Au3In2Sn (P21/m)

The starting structure is a calculated one from the Alexandria database (agm005664859).

Method
Structure relaxed by PBEsol in our DFT code. Also run on that structure: the hybrid HSE06 (our DFT code) and the hybrid HSE03 (our DFT code).

Computing times, on virtual CPUs of a shared AMD EPYC server
Method | k-points | One run
PBEsol (our DFT code) | 4×8×4 | 80 s on 1 CPU
r2SCAN (VASP) | 4×8×4 | not given
MS-B86bl (VASP) | 4×8×4 | not given
HSE06 (our DFT code) | 4×8×4 | 79 s on 8 CPUs
HSE03 (our DFT code) | 4×8×4 | 78 s on 8 CPUs
One run is the wall time to compute the 12-atom cell from scratch, at fixed geometry with those k-points, plus any analysis of its bands, orbitals and charges, which differs between methods.

PBEsol: This metal's shear constants change too much with the k-mesh or smearing to give. HSE06 tends to make a metal's bands too wide and its moments too large, so a GGA is often nearer to measurement. HSE03 tends to make a metal's bands too wide and its moments too large, so a GGA is often nearer to measurement. HSE03 is the screened hybrid HSE with about the range that was first printed for it, which is shorter than HSE06's. The density of states is a broadened average over interpolated bands, and can be 20% or more from the value at the Fermi level itself.

Structure
The crystal is monoclinic (P21/m). Its primitive cell in POSCAR format:
Au3In2Sn
1.0
8.3389 0 -0.8149
0 3.8152 0
-3.1111 0 8.3861
In Sn Au
4 2 6
Direct
0.4844 0.75 0.3301
0.5156 0.25 0.6699
0.7436 0.75 0.0006
0.2564 0.25 0.9994
0.0118 0.75 0.6683
0.9882 0.25 0.3317
0.1099 0.75 0.1413
0.8901 0.25 0.8587
0.2539 0.75 0.4921
0.7461 0.25 0.5079
0.3822 0.75 0.8403
0.6178 0.25 0.1597

Properties
Property | Method and value
Formation energy (eV/atom) | PBEsol gives −0.165
Volume per atom (Å³) | PBEsol gives 21.43
Density of states within 0.4 eV of E_F (states/eV per atom) | PBEsol gives 0.33, HSE06 gives 0.27, HSE03 gives 0.28

It has no band gap in PBEsol. It has none in HSE06 or HSE03 either. The machine-learned potential SevenNet-l3i5 has no result, as it relaxes the parent to another structure.